Cubic Nb3TaN4 from first principles

This crystal was modelled from Nb3VN4 (Pm-3m; itself made from NbN by substitution) by replacing V by Ta.

How was it computed?
Structure relaxed by PBE in the program VASP. Relaxed separately: the machine-learned potential MACE-MPA-0.

Computing times, on virtual CPUs of a shared server
Method | k-points | Work | Runs | Total CPU time
PBE (VASP) | 9×9×9 | 6 cells of 8 atoms, relaxed, some with elastic constants | 43 | 3.2 h
r2SCAN (VASP) | 9×9×9 | 6 cells of 8 atoms, relaxed | 26 | 2 h
This crystal was computed as one of a series. A total includes any relaxation, mostly from another method's geometry, and further runs for band edges, spin states, other properties or references, whose cells and meshes can differ.

A machine-learned potential finds that this structure, once disturbed, distorts and gains at least 98 meV per atom. PBE: This metal's shear constants change too much with the k-mesh or smearing to give. The density of states is a broadened average over interpolated bands, and can be 20% or more from the value at the Fermi level itself.

Where are the atoms?
The crystal is cubic (Pm-3m). Its primitive cell in JSON:
{"lattice_angstrom": [[4.4185, 0.0, 0.0], [0.0, 4.4185, 0.0], [0.0, 0.0, 4.4185]], "species": ["N", "N", "N", "N", "Ta", "Nb", "Nb", "Nb"], "fractional": [[0.0, 0.5, 0.0], [0.5, 0.5, 0.5], [0.0, 0.0, 0.5], [0.5, 0.0, 0.0], [0.0, 0.0, 0.0], [0.5, 0.0, 0.5], [0.5, 0.5, 0.0], [0.0, 0.5, 0.5]]}

What does the calculation predict?
Property | Method and value
Formation energy (eV/atom) | PBE gives −0.969, MACE-MPA-0 gives −0.919
Volume per atom (Å³) | PBE gives 10.78, MACE-MPA-0 gives 11.04
Bulk modulus (GPa) | PBE gives 316, MACE-MPA-0 gives 335
Density of states at E_F (states/eV per atom) | PBE gives 0.42

It has no band gap in PBE, and the states at the Fermi level are mainly Nb d. With 12×12×12 k-points in place of 9×9×9, PBE gives a density of states at E_F of 0.50 states/eV per atom.

What is known of its stability?
At 0 K, MACE-MPA-0 finds it unstable, with imaginary vibration at the zone centre (down to 186i cm⁻¹).